Relaxed structures: Fe2B

In Fe2B, one Fe atom in 16 was replaced by Mn or Co. All runs used one cell of 24 atoms, in which the atoms and the lattice relaxed.

Mn substituting for Fe in Fe2B (I4/mcm), 1 in 16, spin-polarized, relaxed in r2SCAN (VASP):
{"group": "Imm2", "cell": {"a": 7.21, "b": 8.481, "c": 7.221}, "sites": [["B", "8e", 0.2494, 0.3746, 0.2498], ["B", "8e", 0.2499, 0.1244, 0.25], ["Fe", "2a", 0, 0, 0.3334], ["Fe", "2a", 0, 0, 0.6676], ["Fe", "2b", 0, 0.5, 0.672], ["Fe", "4c", 0.1671, 0, 0.9997], ["Fe", "4c", 0.1677, 0.5, 0.0001], ["Fe", "4d", 0, 0.248, 0.1662], ["Fe", "4d", 0, 0.2496, 0.8315], ["Fe", "8e", 0.1677, 0.2504, 0.4998], ["Mn", "2b", 0, 0.5, 0.3336]]}

Mn substituting for Fe in Fe2B (I4/mcm), 1 in 16, spin-polarized, relaxed in PBEsol (VASP):
{"group": "Imm2", "cell": {"a": 7.065, "b": 8.289, "c": 7.046}, "sites": [["B", "8e", 0.2497, 0.1245, 0.75], ["B", "8e", 0.2498, 0.3759, 0.7498], ["Fe", "2a", 0, 0, 0.3342], ["Fe", "2a", 0, 0, 0.6642], ["Fe", "2b", 0, 0.5, 0.6617], ["Fe", "4c", 0.1642, 0, 0.9999], ["Fe", "4c", 0.1652, 0.5, 0.0001], ["Fe", "4d", 0, 0.2509, 0.8355], ["Fe", "4d", 0, 0.2514, 0.1665], ["Fe", "8e", 0.1651, 0.25, 0.4999], ["Mn", "2b", 0, 0.5, 0.3376]]}

Co substituting for Fe in Fe2B (I4/mcm), 1 in 16, spin-polarized, relaxed in r2SCAN (VASP):
{"group": "Imm2", "cell": {"a": 7.195, "b": 8.44, "c": 7.195}, "sites": [["B", "8e", 0.2497, 0.3764, 0.2503], ["B", "8e", 0.2499, 0.1263, 0.2503], ["Co", "2b", 0, 0.5, 0.33], ["Fe", "2a", 0, 0, 0.3322], ["Fe", "2a", 0, 0, 0.6669], ["Fe", "2b", 0, 0.5, 0.6634], ["Fe", "4c", 0.1667, 0.5, 0.9984], ["Fe", "4c", 0.1669, 0, 0.0012], ["Fe", "4d", 0, 0.2503, 0.8341], ["Fe", "4d", 0, 0.2509, 0.1674], ["Fe", "8e", 0.1664, 0.25, 0.5007]]}

Co substituting for Fe in Fe2B (I4/mcm), 1 in 16, spin-polarized, relaxed in PBEsol (VASP):
{"group": "Imm2", "cell": {"a": 7.038, "b": 8.315, "c": 7.056}, "sites": [["B", "8e", 0.2487, 0.3752, 0.25], ["B", "8e", 0.2498, 0.1262, 0.2504], ["Co", "2b", 0, 0.5, 0.3337], ["Fe", "2a", 0, 0, 0.3346], ["Fe", "2a", 0, 0, 0.6652], ["Fe", "2b", 0, 0.5, 0.6657], ["Fe", "4c", 0.1652, 0.5, 0.9991], ["Fe", "4c", 0.1654, 0, 0.0005], ["Fe", "4d", 0, 0.2492, 0.8348], ["Fe", "4d", 0, 0.2494, 0.1643], ["Fe", "8e", 0.165, 0.2506, 0.5004]]}
